Relaxed structures: Cr5Te6Se2

One point defect at a time was put into Cr5Te6Se2: Te-on-Cr antisite (next to 2 Se and 4 Te); Se vacancy. The perfect cell has 26 atoms. Its lattice was held, and the atoms relaxed.

A neutral Te-on-Cr antisite (next to 2 Se and 4 Te) in Cr5Te6Se2 (C2/m), 26-atom cell, spin-polarized, relaxed in r2SCAN:
26
Lattice="0 7.804 0 -5.9982 0 6.7002 6.3763 0 6.7208" pbc="T T T"
Cr 0 0.072 0
Te -1.654 0.013 2.19
Se -1.629 3.895 2.227
Cr 3.188 1.78 3.36
Cr -2.999 2.166 3.35
Cr -2.999 5.63 3.35
Te 3.188 6.088 3.36
Se 1.723 0.156 4.583
Te 1.769 3.777 4.567
Te -1.353 1.938 5.516
Te -1.35 5.83 5.535
Te 4.811 1.949 5.573
Te 4.918 5.823 5.706
Cr -3.014 3.887 6.54
Cr 3.157 0.002 6.644
Cr 0.189 3.864 6.71
Cr -2.779 0.002 6.777
Cr 3.393 3.887 6.881
Te -4.54 5.823 7.715
Te -4.433 1.949 7.848
Te 1.731 1.938 7.905
Te 1.728 5.83 7.886
Se -1.344 0.156 8.838
Te -1.391 3.777 8.853
Te 2.032 0.013 11.231
Se 2.007 3.895 11.194

A neutral Te-on-Cr antisite (next to 2 Se and 4 Te) in Cr5Te6Se2 (C2/m), 26-atom cell, spin-polarized, relaxed in PBEsol:
26
Lattice="0 7.6129 0 -5.7807 0 6.5663 6.1339 0 6.5764" pbc="T T T"
Cr 0 0.058 0
Te -1.562 0.008 2.185
Se -1.488 3.792 2.173
Cr 3.067 1.721 3.288
Cr -2.89 2.14 3.283
Cr -2.89 5.457 3.283
Te 3.067 5.985 3.288
Te 1.671 3.681 4.443
Se 1.558 0.202 4.54
Te -1.263 1.853 5.387
Te 4.657 1.927 5.448
Te -1.262 5.72 5.405
Te 4.773 5.623 5.601
Cr -2.874 3.79 6.377
Cr 3.054 7.609 6.503
Cr 0.177 3.776 6.571
Cr -2.701 7.609 6.64
Cr 3.227 3.79 6.766
Te -4.42 5.623 7.542
Te -4.304 1.927 7.694
Te 1.615 5.72 7.738
Te 1.616 1.853 7.756
Se -1.205 0.202 8.603
Te -1.317 3.681 8.7
Te 1.915 0.008 10.958
Se 1.841 3.792 10.97

A neutral Se vacancy in Cr5Te6Se2 (C2/m), 26-atom cell, spin-polarized, relaxed in r2SCAN:
25
Lattice="0 7.804 0 -5.9982 0 6.7002 6.3763 0 6.7208" pbc="T T T"
Te -1.662 0 2.2
Se -1.64 3.902 2.229
Te 1.878 3.902 4.515
Te -1.377 1.96 5.532
Te -1.377 5.844 5.532
Te 4.773 1.907 5.574
Te 4.773 5.897 5.574
Cr -3.048 3.902 6.56
Cr 0.208 3.902 6.649
Cr -5.965 0 6.723
Cr 3.207 0 6.692
Cr -2.78 0 6.836
Cr 3.411 3.902 6.861
Te -4.446 1.941 7.895
Te 1.722 1.954 7.861
Te 1.722 5.85 7.861
Te -4.446 5.863 7.895
Se -1.447 0 8.943
Te -1.402 3.902 8.852
Cr -2.706 1.819 10.005
Cr -2.706 5.985 10.005
Cr 3.351 2.177 10.075
Cr 3.351 5.627 10.075
Te 2.016 0 11.246
Se 1.973 3.902 11.201

A neutral Se vacancy in Cr5Te6Se2 (C2/m), 26-atom cell, spin-polarized, relaxed in PBEsol:
25
Lattice="0 7.6129 0 -5.7807 0 6.5663 6.1339 0 6.5764" pbc="T T T"
Cr 0.033 0 0.043
Te -1.606 0 2.172
Se -1.497 3.806 2.192
Te 1.789 3.806 4.407
Te -1.305 1.874 5.4
Te 4.65 1.911 5.449
Te -1.305 5.739 5.4
Te 4.65 5.702 5.449
Cr -2.93 3.806 6.395
Cr 3.117 0 6.494
Cr 0.188 3.806 6.509
Cr -2.71 0 6.721
Cr 3.261 3.806 6.757
Te 1.61 1.865 7.692
Te 1.61 5.748 7.692
Te -4.325 1.93 7.753
Te -4.325 5.682 7.753
Se -1.311 0 8.748
Te -1.346 3.806 8.694
Cr -2.612 1.735 9.818
Cr -2.612 5.878 9.818
Cr 3.2 2.151 9.857
Cr 3.2 5.462 9.857
Te 1.895 0 10.986
Se 1.794 3.806 10.969
